Relaxed structures: ZnO

Biaxial strain was applied to ZnO in the (0001) plane. Positive strain is tensile. The atoms and the rest of the lattice relaxed, so that the only stress is the imposed one.

ZnO (P63mc), -0.8% biaxial strain in the (0001) plane, relaxed in PBEsol:
{"group": "P6_3mc", "cell": {"a": 3.204, "c": 5.256}, "sites": [["O", "2b", "1/3", "2/3", 0.3775], ["Zn", "2b", "1/3", "2/3", 0.0028]]}
